Relaxed structures: SrHfO3

In SrHfO3, one Sr atom in 8 (8-fold site) was replaced by Na, Y or Ba. All runs used one cell of 40 atoms, in which the atoms and the lattice relaxed.

SrHfO3 (Cmcm), relaxed in r2SCAN:
{"group": "Cmcm", "cell": {"a": 8.13, "b": 8.225, "c": 8.184}, "sites": [["Hf", "8d", 0.25, 0.25, 0], ["O", "8e", 0.2141, 0, 0], ["O", "8f", 0, 0.2834, 0.0433], ["O", "8g", 0.2054, 0.2541, 0.75], ["Sr", "4c", 0, 0.0065, 0.25], ["Sr", "4c", 0, 0.4899, 0.75]]}

SrHfO3 (Cmcm), relaxed in r2SCAN+SOC:
{"group": "Cmcm", "cell": {"a": 8.128, "b": 8.223, "c": 8.181}, "sites": [["Hf", "8d", 0.25, 0.25, 0], ["O", "8e", 0.2144, 0, 0], ["O", "8f", 0, 0.2832, 0.0433], ["O", "8g", 0.2054, 0.2541, 0.75], ["Sr", "4c", 0, 0.0065, 0.25], ["Sr", "4c", 0, 0.49, 0.75]]}

Na substituting for Sr (8-fold site) in SrHfO3 (Cmcm), 1 in 8, relaxed in r2SCAN:
{"group": "Imm2", "cell": {"a": 8.129, "b": 16.376, "c": 8.218}, "sites": [["Hf", "8e", 0.2479, 0.1242, 0.2491], ["Hf", "8e", 0.2494, 0.1246, 0.7506], ["Na", "2a", 0, 0, 0.9868], ["O", "4c", 0.2053, 0.5, 0.7553], ["O", "4c", 0.2148, 0, 0.7331], ["O", "4d", 0, 0.1091, 0.2951], ["O", "4d", 0, 0.1454, 0.716], ["O", "4d", 0, 0.3548, 0.7176], ["O", "4d", 0, 0.3952, 0.2857], ["O", "8e", 0.2095, 0.2501, 0.2536], ["O", "8e", 0.2116, 0.3722, 0.0003], ["O", "8e", 0.218, 0.1255, 0.0002], ["Sr", "2a", 0, 0, 0.5084], ["Sr", "2b", 0, 0.5, 0.0105], ["Sr", "2b", 0, 0.5, 0.5125], ["Sr", "4d", 0, 0.2501, 0.9909], ["Sr", "4d", 0, 0.2501, 0.4896]]}

Na substituting for Sr (8-fold site) in SrHfO3 (Cmcm), 1 in 8, relaxed in PBEsol:
{"group": "Imm2", "cell": {"a": 8.091, "b": 16.309, "c": 8.188}, "sites": [["Hf", "8e", 0.2481, 0.1243, 0.2493], ["Hf", "8e", 0.2497, 0.1246, 0.7505], ["Na", "2a", 0, 0, 0.9876], ["O", "4c", 0.2027, 0.5, 0.7553], ["O", "4c", 0.2134, 0, 0.7308], ["O", "4d", 0, 0.1083, 0.2978], ["O", "4d", 0, 0.1464, 0.7145], ["O", "4d", 0, 0.3533, 0.7162], ["O", "4d", 0, 0.3968, 0.2875], ["O", "8e", 0.2065, 0.2501, 0.2536], ["O", "8e", 0.2088, 0.3718, 0.0002], ["O", "8e", 0.2163, 0.1256, 0.0002], ["Sr", "2a", 0, 0, 0.5092], ["Sr", "2b", 0, 0.5, 0.0118], ["Sr", "2b", 0, 0.5, 0.5136], ["Sr", "4d", 0, 0.2499, 0.9905], ["Sr", "4d", 0, 0.25, 0.4888]]}

Na substituting for Sr (8-fold site) in SrHfO3 (Cmcm), 1 in 8, relaxed in r2SCAN+SOC:
{"group": "Imm2", "cell": {"a": 8.123, "b": 16.37, "c": 8.213}, "sites": [["Hf", "8e", 0.2479, 0.1241, 0.2491], ["Hf", "8e", 0.2493, 0.1246, 0.7507], ["Na", "2a", 0, 0, 0.9865], ["O", "4c", 0.2054, 0.5, 0.7555], ["O", "4c", 0.2149, 0, 0.7332], ["O", "4d", 0, 0.1092, 0.2953], ["O", "4d", 0, 0.1453, 0.7157], ["O", "4d", 0, 0.3549, 0.7172], ["O", "4d", 0, 0.3952, 0.2858], ["O", "8e", 0.2098, 0.2501, 0.2536], ["O", "8e", 0.2114, 0.3723, 0.0004], ["O", "8e", 0.2176, 0.1255, 0.0002], ["Sr", "2a", 0, 0, 0.5085], ["Sr", "2b", 0, 0.5, 0.0108], ["Sr", "2b", 0, 0.5, 0.5126], ["Sr", "4d", 0, 0.25, 0.9907], ["Sr", "4d", 0, 0.2501, 0.4896]]}

Na substituting for Sr (8-fold site) in SrHfO3 (Cmcm), 1 in 8, relaxed in HSE06:
{"group": "Imm2", "cell": {"a": 8.13, "b": 16.385, "c": 8.214}, "sites": [["Hf", "8e", 0.248, 0.1242, 0.2491], ["Hf", "8e", 0.2494, 0.1245, 0.7506], ["Na", "2a", 0, 0, 0.9885], ["O", "4c", 0.2061, 0.5, 0.7545], ["O", "4c", 0.2149, 0, 0.7325], ["O", "4d", 0, 0.1093, 0.2965], ["O", "4d", 0, 0.1453, 0.7147], ["O", "4d", 0, 0.3547, 0.7163], ["O", "4d", 0, 0.3956, 0.2866], ["O", "8e", 0.2102, 0.3722, 0.0005], ["O", "8e", 0.2103, 0.2502, 0.2548], ["O", "8e", 0.2164, 0.1259, 0.0003], ["Sr", "2a", 0, 0, 0.5081], ["Sr", "2b", 0, 0.5, 0.0119], ["Sr", "2b", 0, 0.5, 0.5127], ["Sr", "4d", 0, 0.2501, 0.4899], ["Sr", "4d", 0, 0.2501, 0.9879]]}

Y substituting for Sr (8-fold site) in SrHfO3 (Cmcm), 1 in 8, relaxed in r2SCAN:
{"group": "Imm2", "cell": {"a": 8.08, "b": 16.456, "c": 8.174}, "sites": [["Hf", "8e", 0.2487, 0.3746, 0.2488], ["Hf", "8e", 0.2488, 0.1237, 0.25], ["O", "4c", 0.194, 0, 0.7477], ["O", "4c", 0.2114, 0.5, 0.7587], ["O", "4d", 0, 0.1113, 0.3021], ["O", "4d", 0, 0.1437, 0.7106], ["O", "4d", 0, 0.359, 0.6988], ["O", "4d", 0, 0.3955, 0.2972], ["O", "8e", 0.1901, 0.1139, 0.0005], ["O", "8e", 0.2032, 0.3741, 0.0013], ["O", "8e", 0.2159, 0.2503, 0.2564], ["Sr", "2a", 0, 0, 0.5034], ["Sr", "2b", 0, 0.5, 0.0033], ["Sr", "2b", 0, 0.5, 0.5204], ["Sr", "4d", 0, 0.2463, 0.4878], ["Sr", "4d", 0, 0.2486, 0.9888], ["Y", "2a", 0, 0, 0.9612]]}

Y substituting for Sr (8-fold site) in SrHfO3 (Cmcm), 1 in 8, relaxed in PBEsol:
{"group": "Imm2", "cell": {"a": 8.044, "b": 16.39, "c": 8.139}, "sites": [["Hf", "8e", 0.2483, 0.3746, 0.2489], ["Hf", "8e", 0.2491, 0.1237, 0.2499], ["O", "4c", 0.1925, 0, 0.7464], ["O", "4c", 0.2085, 0.5, 0.7594], ["O", "4d", 0, 0.1108, 0.3043], ["O", "4d", 0, 0.1444, 0.7096], ["O", "4d", 0, 0.358, 0.6965], ["O", "4d", 0, 0.3965, 0.2991], ["O", "8e", 0.1882, 0.1135, 0.0005], ["O", "8e", 0.2007, 0.3737, 0.0012], ["O", "8e", 0.214, 0.2502, 0.2569], ["Sr", "2a", 0, 0, 0.504], ["Sr", "2b", 0, 0.5, 0.0033], ["Sr", "2b", 0, 0.5, 0.5216], ["Sr", "4d", 0, 0.246, 0.4868], ["Sr", "4d", 0, 0.2484, 0.9888], ["Y", "2a", 0, 0, 0.9595]]}

Y substituting for Sr (8-fold site) in SrHfO3 (Cmcm), 1 in 8, relaxed in r2SCAN+SOC:
{"group": "Imm2", "cell": {"a": 8.075, "b": 16.442, "c": 8.177}, "sites": [["Hf", "8e", 0.2488, 0.3746, 0.2489], ["Hf", "8e", 0.2489, 0.1237, 0.25], ["O", "4c", 0.1938, 0, 0.7477], ["O", "4c", 0.2107, 0.5, 0.7584], ["O", "4d", 0, 0.111, 0.3015], ["O", "4d", 0, 0.144, 0.711], ["O", "4d", 0, 0.3587, 0.6991], ["O", "4d", 0, 0.3957, 0.2966], ["O", "8e", 0.1907, 0.114, 0.0005], ["O", "8e", 0.204, 0.3741, 0.0013], ["O", "8e", 0.2153, 0.2502, 0.2562], ["Sr", "2a", 0, 0, 0.5037], ["Sr", "2b", 0, 0.5, 0.0034], ["Sr", "2b", 0, 0.5, 0.52], ["Sr", "4d", 0, 0.2462, 0.488], ["Sr", "4d", 0, 0.2486, 0.9894], ["Y", "2a", 0, 0, 0.9616]]}

Y substituting for Sr (8-fold site) in SrHfO3 (Cmcm), 1 in 8, relaxed in HSE06:
{"group": "Imm2", "cell": {"a": 8.075, "b": 16.441, "c": 8.181}, "sites": [["Hf", "8e", 0.2488, 0.1238, 0.2502], ["Hf", "8e", 0.2491, 0.3747, 0.2492], ["O", "4c", 0.1932, 0, 0.7475], ["O", "4c", 0.211, 0.5, 0.7574], ["O", "4d", 0, 0.1111, 0.3026], ["O", "4d", 0, 0.1443, 0.71], ["O", "4d", 0, 0.3588, 0.6984], ["O", "4d", 0, 0.3957, 0.2971], ["O", "8e", 0.1899, 0.114, 0.0004], ["O", "8e", 0.2033, 0.3743, 0.0013], ["O", "8e", 0.215, 0.2502, 0.2565], ["Sr", "2a", 0, 0, 0.5039], ["Sr", "2b", 0, 0.5, 0.0018], ["Sr", "2b", 0, 0.5, 0.5199], ["Sr", "4d", 0, 0.2462, 0.4878], ["Sr", "4d", 0, 0.2488, 0.9906], ["Y", "2a", 0, 0, 0.9613]]}

Ba substituting for Sr (8-fold site) in SrHfO3 (Cmcm), 1 in 8, relaxed in r2SCAN:
{"group": "Imm2", "cell": {"a": 8.16, "b": 16.395, "c": 8.251}, "sites": [["Ba", "2a", 0, 0, 0.0058], ["Hf", "8e", 0.2482, 0.3743, 0.249], ["Hf", "8e", 0.2488, 0.3742, 0.7512], ["O", "4c", 0.2064, 0.5, 0.7459], ["O", "4c", 0.2118, 0, 0.7393], ["O", "4d", 0, 0.1052, 0.283], ["O", "4d", 0, 0.1453, 0.7226], ["O", "4d", 0, 0.3518, 0.7236], ["O", "4d", 0, 0.3973, 0.2791], ["O", "8e", 0.2035, 0.2501, 0.2523], ["O", "8e", 0.2159, 0.3734, 0.9998], ["O", "8e", 0.2255, 0.1278, 0.9999], ["Sr", "2a", 0, 0, 0.5089], ["Sr", "2b", 0, 0.5, 0.0098], ["Sr", "2b", 0, 0.5, 0.5085], ["Sr", "4d", 0, 0.2498, 0.9947], ["Sr", "4d", 0, 0.2505, 0.4912]]}

Ba substituting for Sr (8-fold site) in SrHfO3 (Cmcm), 1 in 8, relaxed in PBEsol:
{"group": "Imm2", "cell": {"a": 8.12, "b": 16.327, "c": 8.217}, "sites": [["Ba", "2a", 0, 0, 0.0069], ["Hf", "8e", 0.2484, 0.3743, 0.2491], ["Hf", "8e", 0.2489, 0.3742, 0.7512], ["O", "4c", 0.2045, 0.5, 0.7448], ["O", "4c", 0.2091, 0, 0.7394], ["O", "4d", 0, 0.104, 0.2855], ["O", "4d", 0, 0.1464, 0.7195], ["O", "4d", 0, 0.3508, 0.7208], ["O", "4d", 0, 0.3985, 0.2819], ["O", "8e", 0.2007, 0.2501, 0.2525], ["O", "8e", 0.2125, 0.3735, 0.9997], ["O", "8e", 0.2221, 0.128, 0.9998], ["Sr", "2a", 0, 0, 0.5101], ["Sr", "2b", 0, 0.5, 0.0102], ["Sr", "2b", 0, 0.5, 0.5096], ["Sr", "4d", 0, 0.2498, 0.9949], ["Sr", "4d", 0, 0.2506, 0.4902]]}

Ba substituting for Sr (8-fold site) in SrHfO3 (Cmcm), 1 in 8, relaxed in r2SCAN+SOC:
{"group": "Imm2", "cell": {"a": 8.157, "b": 16.388, "c": 8.248}, "sites": [["Ba", "2a", 0, 0, 0.9943], ["Hf", "8e", 0.2482, 0.3743, 0.751], ["Hf", "8e", 0.2488, 0.3742, 0.2488], ["O", "4c", 0.2065, 0.5, 0.254], ["O", "4c", 0.212, 0, 0.2606], ["O", "4d", 0, 0.1052, 0.7171], ["O", "4d", 0, 0.1453, 0.2773], ["O", "4d", 0, 0.3518, 0.2763], ["O", "4d", 0, 0.3972, 0.721], ["O", "8e", 0.2036, 0.2501, 0.7477], ["O", "8e", 0.2161, 0.3734, 0.0002], ["O", "8e", 0.2256, 0.1278, 0.0001], ["Sr", "2a", 0, 0, 0.4911], ["Sr", "2b", 0, 0.5, 0.4915], ["Sr", "2b", 0, 0.5, 0.9903], ["Sr", "4d", 0, 0.2497, 0.0054], ["Sr", "4d", 0, 0.2505, 0.5088]]}

Ba substituting for Sr (8-fold site) in SrHfO3 (Cmcm), 1 in 8, relaxed in HSE06:
{"group": "Imm2", "cell": {"a": 8.162, "b": 16.405, "c": 8.24}, "sites": [["Ba", "2a", 0, 0, 0.0065], ["Hf", "8e", 0.2484, 0.3744, 0.2491], ["Hf", "8e", 0.2489, 0.3742, 0.7511], ["O", "4c", 0.207, 0.5, 0.745], ["O", "4c", 0.2121, 0, 0.7396], ["O", "4d", 0, 0.1053, 0.2847], ["O", "4d", 0, 0.145, 0.7199], ["O", "4d", 0, 0.3524, 0.7209], ["O", "4d", 0, 0.3967, 0.2814], ["O", "8e", 0.2042, 0.2501, 0.253], ["O", "8e", 0.2137, 0.3736, 0.9998], ["O", "8e", 0.2226, 0.1278, 0.9998], ["Sr", "2a", 0, 0, 0.5097], ["Sr", "2b", 0, 0.5, 0.0097], ["Sr", "2b", 0, 0.5, 0.5091], ["Sr", "4d", 0, 0.2498, 0.995], ["Sr", "4d", 0, 0.2507, 0.4905]]}
